Relaxed structures: MgWO4

In MgWO4, one Mg atom in 4 was replaced by Sc, Rh or Re. All runs used one cell of 24 atoms, in which the atoms and the lattice relaxed.

Sc substituting for Mg in MgWO4 (P2/c), 1 in 4, spin-polarized, relaxed in r2SCAN:
24
Lattice="-4.617 0 -4.9575 4.8193 0 -4.9957 -4.7181 -5.67 0.0191" pbc="T T T"
W -2.182 -3.867 -8.699
Mg 0.165 -0.986 -8.746
O -5.668 -5.004 -7.976
O -1.185 -2.228 -7.771
O -3.243 -3.436 -7.168
O 1.262 -0.673 -6.996
Sc -4.592 -4.681 -6.202
W -2.206 -1.809 -6.218
O 3.687 -0.706 -5.519
O -1.009 -0.673 -5.446
O -1.242 -3.437 -5.305
O -5.94 -3.436 -5.235
O -3.275 -2.245 -4.672
O 1.438 -2.228 -4.671
O -8.186 -4.969 -4.459
O -3.515 -5.004 -4.428
W -2.283 -3.816 -3.723
Mg 0.088 -0.986 -3.696
O -5.816 -4.969 -2.948
O -1.291 -2.245 -2.774
O -3.325 -3.437 -2.141
O 1.183 -0.706 -1.965
Mg -4.693 -4.69 -1.225
W -2.361 -1.809 -1.228

Sc substituting for Mg in MgWO4 (P2/c), 1 in 4, spin-polarized, relaxed in PBEsol:
24
Lattice="-4.6178 0 -4.9559 4.82 0 -4.9941 -4.7189 -5.6598 0.0191" pbc="T T T"
W -2.182 -3.855 -8.697
Mg 0.171 -0.986 -8.739
O -5.676 -4.988 -7.963
O -1.189 -2.228 -7.772
O -3.242 -3.429 -7.152
O 1.258 -0.671 -6.979
Sc -4.592 -4.673 -6.2
W -2.213 -1.811 -6.219
O -1.005 -0.671 -5.458
O 3.693 -0.698 -5.516
O -1.244 -3.43 -5.296
O -5.943 -3.429 -5.248
O -3.274 -2.244 -4.663
O 1.442 -2.228 -4.666
O -8.2 -4.966 -4.447
O -3.509 -4.988 -4.437
W -2.284 -3.807 -3.722
Mg 0.081 -0.986 -3.699
O -5.805 -4.966 -2.958
O -1.293 -2.244 -2.781
O -3.323 -3.43 -2.148
O 1.178 -0.698 -1.965
Mg -4.694 -4.683 -1.225
W -2.354 -1.811 -1.224

Sc substituting for Mg in MgWO4 (P2/c), 1 in 4, spin-polarized, relaxed in r2SCAN+rVV10:
24
Lattice="-4.6035 0 -4.9443 4.8032 0 -4.9806 -4.7033 -5.6505 0.0182" pbc="T T T"
W -2.177 -3.856 -8.675
Mg 0.164 -0.984 -8.724
O -5.651 -4.997 -7.953
O -1.177 -2.221 -7.75
O -3.238 -3.419 -7.149
O 1.256 -0.663 -6.982
Sc -4.579 -4.659 -6.185
W -2.196 -1.8 -6.2
O 3.674 -0.697 -5.501
O -1.006 -0.663 -5.424
O -1.234 -3.423 -5.293
O -5.919 -3.419 -5.22
O -3.271 -2.24 -4.661
O 1.427 -2.221 -4.656
O -8.162 -4.959 -4.452
O -3.506 -4.997 -4.417
W -2.277 -3.808 -3.713
Mg 0.086 -0.984 -3.682
O -5.798 -4.959 -2.937
O -1.283 -2.24 -2.765
O -3.319 -3.423 -2.133
O 1.179 -0.697 -1.961
Mg -4.678 -4.675 -1.222
W -2.357 -1.8 -1.226

Sc substituting for Mg in MgWO4 (P2/c), 1 in 4, spin-polarized, relaxed in HSE06:
24
Lattice="-4.6175 0 -4.9309 4.8334 0 -4.9816 -4.7254 -5.6843 0.0254" pbc="T T T"
W -2.174 -3.866 -8.661
Mg 0.154 -0.988 -8.714
O -5.641 -5.028 -7.939
O -1.196 -2.235 -7.728
O -3.236 -3.447 -7.136
O 1.28 -0.682 -6.963
Sc -4.591 -4.677 -6.17
W -2.19 -1.822 -6.165
O 3.679 -0.73 -5.509
O -1.01 -0.682 -5.427
O -1.23 -3.431 -5.29
O -5.945 -3.447 -5.204
O -3.272 -2.244 -4.661
O 1.466 -2.235 -4.663
O -8.178 -4.967 -4.431
O -3.54 -5.028 -4.401
W -2.282 -3.841 -3.704
Mg 0.116 -0.988 -3.677
O -5.836 -4.967 -2.927
O -1.292 -2.244 -2.748
O -3.334 -3.431 -2.119
O 1.208 -0.73 -1.95
Mg -4.698 -4.678 -1.214
W -2.374 -1.822 -1.244

Rh substituting for Mg in MgWO4 (P2/c), 1 in 4, spin-polarized, relaxed in r2SCAN:
24
Lattice="-4.6083 0 -4.9364 4.7579 0 -4.9271 -4.6831 -5.7236 -0.0046" pbc="T T T"
W -2.211 -3.891 -8.633
Mg 0.132 -0.975 -8.644
O -5.697 -4.995 -7.863
O -1.216 -2.228 -7.708
O -3.249 -3.455 -7.089
O 1.271 -0.744 -6.953
Rh -4.59 -4.88 -6.169
W -2.275 -1.835 -6.179
O -1.084 -0.744 -5.376
O 3.635 -0.69 -5.422
O -5.931 -3.455 -5.25
O -1.254 -3.48 -5.246
O -3.291 -2.258 -4.613
O 1.404 -2.228 -4.621
O -8.164 -4.998 -4.451
O -3.482 -4.995 -4.475
W -2.285 -3.863 -3.701
Mg 0.055 -0.975 -3.685
O -5.773 -4.998 -2.961
O -1.28 -2.258 -2.789
O -3.317 -3.48 -2.156
O 1.16 -0.69 -1.971
Mg -4.664 -4.734 -1.238
W -2.296 -1.835 -1.224

Rh substituting for Mg in MgWO4 (P2/c), 1 in 4, spin-polarized, relaxed in PBEsol:
24
Lattice="-4.5976 0 -4.9537 4.7257 0 -4.9246 -4.6617 -5.6798 -0.0146" pbc="T T T"
W -2.219 -3.852 -8.651
Mg 0.11 -0.954 -8.643
O -5.683 -4.974 -7.893
O -1.232 -2.229 -7.732
O -3.278 -3.456 -7.079
O 1.241 -0.691 -6.924
Rh -4.582 -4.846 -6.188
W -2.281 -1.833 -6.189
O -1.08 -0.691 -5.424
O 3.617 -0.69 -5.422
O -5.885 -3.456 -5.298
O -1.251 -3.437 -5.266
O -3.285 -2.233 -4.615
O 1.392 -2.229 -4.616
O -8.138 -4.968 -4.47
O -3.48 -4.974 -4.484
W -2.283 -3.827 -3.712
Mg 0.05 -0.954 -3.705
O -5.751 -4.968 -2.982
O -1.281 -2.233 -2.808
O -3.314 -3.437 -2.157
O 1.141 -0.69 -1.973
Mg -4.646 -4.703 -1.249
W -2.285 -1.833 -1.235

Rh substituting for Mg in MgWO4 (P2/c), 1 in 4, spin-polarized, relaxed in r2SCAN+rVV10:
24
Lattice="-4.5925 0 -4.9312 4.7313 0 -4.9122 -4.6619 -5.6988 -0.0095" pbc="T T T"
W -2.21 -3.876 -8.618
Mg 0.121 -0.967 -8.628
O -5.677 -4.982 -7.855
O -1.214 -2.221 -7.697
O -3.251 -3.44 -7.074
O 1.256 -0.733 -6.941
Rh -4.575 -4.86 -6.162
W -2.271 -1.826 -6.169
O -1.082 -0.733 -5.364
O 3.614 -0.679 -5.405
O -1.249 -3.463 -5.241
O -5.9 -3.44 -5.249
O -3.287 -2.249 -4.604
O 1.387 -2.221 -4.607
O -8.132 -4.984 -4.454
O -3.473 -4.982 -4.469
W -2.279 -3.848 -3.696
Mg 0.052 -0.967 -3.676
O -5.749 -4.984 -2.957
O -1.271 -2.249 -2.788
O -3.309 -3.463 -2.151
O 1.152 -0.679 -1.968
Mg -4.645 -4.716 -1.24
W -2.287 -1.826 -1.224

Rh substituting for Mg in MgWO4 (P2/c), 1 in 4, spin-polarized, relaxed in HSE06:
24
Lattice="-4.6129 0 -4.9062 4.7916 0 -4.9241 -4.7023 -5.7486 0.0089" pbc="T T T"
W -2.195 -3.902 -8.597
Mg 0.161 -1.001 -8.617
O -5.705 -4.995 -7.818
O -1.207 -2.235 -7.672
O -3.219 -3.455 -7.068
O 1.305 -0.776 -6.937
Rh -4.591 -4.893 -6.135
W -2.265 -1.845 -6.15
O -1.081 -0.776 -5.35
O 3.658 -0.705 -5.418
O -5.962 -3.455 -5.202
O -1.253 -3.495 -5.216
O -3.281 -2.271 -4.597
O 1.43 -2.235 -4.616
O -3.476 -4.995 -4.453
O -8.179 -5.005 -4.408
W -2.284 -3.882 -3.682
Mg 0.063 -1.001 -3.671
O -5.794 -5.005 -2.938
O -1.287 -2.271 -2.767
O -3.315 -3.495 -2.148
O 1.178 -0.705 -1.964
Mg -4.68 -4.738 -1.22
W -2.303 -1.845 -1.214

Re substituting for Mg in MgWO4 (P2/c), 1 in 4, spin-polarized, relaxed in r2SCAN:
24
Lattice="-4.6265 0 -5.0188 4.6977 0 -4.9389 -4.6621 -5.6763 -0.04" pbc="T T T"
W -2.269 -3.864 -8.733
Mg 0.037 -0.961 -8.713
O -5.702 -4.931 -7.938
O -1.3 -2.238 -7.802
O -3.343 -3.46 -7.139
O 1.189 -0.676 -6.931
Re -4.618 -4.867 -6.263
W -2.344 -1.842 -6.236
O -1.1 -0.676 -5.516
O -5.892 -3.46 -5.388
O 3.581 -0.696 -5.436
O -1.29 -3.436 -5.329
O -3.326 -2.223 -4.651
O -8.16 -4.973 -4.55
O -3.533 -4.931 -4.589
O 1.389 -2.238 -4.645
W -2.304 -3.811 -3.754
Mg 0.052 -0.961 -3.734
O -5.773 -4.973 -3.038
O -1.283 -2.223 -2.857
O -3.319 -3.436 -2.179
O 1.135 -0.696 -1.993
Mg -4.653 -4.704 -1.285
W -2.265 -1.842 -1.272

Re substituting for Mg in MgWO4 (P2/c), 1 in 4, spin-polarized, relaxed in PBEsol:
24
Lattice="-4.6243 0 -5.0197 4.6942 0 -4.9386 -4.6592 -5.6681 -0.0405" pbc="T T T"
W -2.268 -3.845 -8.734
Mg 0.036 -0.954 -8.712
O -5.715 -4.891 -7.907
O -1.3 -2.238 -7.807
O -3.35 -3.475 -7.132
O 1.204 -0.647 -6.877
Re -4.616 -4.859 -6.265
W -2.338 -1.862 -6.229
O -1.117 -0.647 -5.571
O -5.881 -3.475 -5.397
O 3.588 -0.715 -5.438
O -1.28 -3.427 -5.34
O -3.516 -4.891 -4.622
O -3.318 -2.217 -4.627
O 1.388 -2.238 -4.641
O -8.165 -4.972 -4.532
W -2.303 -3.8 -3.755
Mg 0.051 -0.954 -3.736
O -5.76 -4.972 -3.058
O -1.289 -2.217 -2.882
O -3.327 -3.427 -2.169
O 1.123 -0.715 -1.99
Mg -4.65 -4.718 -1.285
W -2.269 -1.862 -1.28

Re substituting for Mg in MgWO4 (P2/c), 1 in 4, spin-polarized, relaxed in r2SCAN+rVV10:
24
Lattice="-4.6126 0 -5.011 4.6706 0 -4.9192 -4.6416 -5.6623 -0.0459" pbc="T T T"
W -2.27 -3.858 -8.712
Mg 0.024 -0.957 -8.692
O -5.684 -4.925 -7.923
O -1.299 -2.234 -7.784
O -3.345 -3.445 -7.122
O 1.174 -0.675 -6.925
Re -4.605 -4.854 -6.252
W -2.341 -1.834 -6.221
O -1.102 -0.675 -5.488
O -5.866 -3.445 -5.383
O 3.554 -0.684 -5.412
O -1.287 -3.426 -5.32
O -8.129 -4.967 -4.554
O -3.526 -4.925 -4.581
O -3.325 -2.221 -4.643
O 1.371 -2.234 -4.629
W -2.299 -3.806 -3.747
Mg 0.049 -0.957 -3.721
O -5.752 -4.967 -3.031
O -1.273 -2.221 -2.85
O -3.311 -3.426 -2.174
O 1.131 -0.684 -1.99
Mg -4.634 -4.694 -1.287
W -2.257 -1.834 -1.272
